Computed properties of CoNi4 (C2/m)

The starting structure is that of Ni (Fm-3m), with 1/5 of the Ni replaced by Co in one ordered arrangement.

Method
VASP relaxed the cell in PBEsol, with PBE PAW potentials (Co, Ni), a 450 eV cutoff, Gaussian smearing of 0.1 eV. That geometry also served for r2SCAN (VASP). A copy was also relaxed with the machine-learned potential PET-OMat-S.

Computing times, on virtual CPUs of a shared AMD EPYC server
Method | k-points | One run
PBEsol (VASP) | 15×15×15 | 4.4 min on 16 CPUs
r2SCAN (VASP) | 15×15×15 | 18 min on 16 CPUs
PET-OMat-S | n/a | under 1 s on 1 CPU
One run is the wall time to compute the 5-atom cell from scratch, at fixed geometry with those k-points, plus any analysis of its bands, orbitals and charges, which differs between methods.

The density of states is a broadened average over interpolated bands, and can be 20% or more from the value at the Fermi level itself. Bulk CoNi4 was computed with parallel spins. At its relaxed geometry under PBEsol, one antiparallel start ends about 75 meV per magnetic atom higher, and no other order was tried.

Structure
The crystal is monoclinic (C2/m). Its primitive cell in extended XYZ format, in Å:
5
Lattice="0 -2.4419 0 -4.0603 1.2209 -0.0055 -1.1145 1.2209 -5.229" pbc="T T T"
Co 0 0 0
Ni -3.33 1.221 -4.194
Ni -1.482 0 -3.144
Ni -3.693 0 -2.09
Ni -1.845 -1.221 -1.04

Properties
Property | PBEsol | PET-OMat-S | r2SCAN
Formation energy (eV/atom) | −0.003 | −0.004 | n/a
Spin moment per atom (μB) | 0.83 | n/a | 0.92
Volume per atom (Å³) | 10.37 | 10.77 | n/a
Bulk modulus (GPa) | n/a | 198 | n/a
Density of states at E_F (states/eV per atom) | 1.30 | n/a | 1.10

It has no band gap in PBEsol, and the states at the Fermi level are mainly Ni d.

Stability
At 0 K, PET-OMat-S finds no imaginary vibration in a supercell of 80 atoms.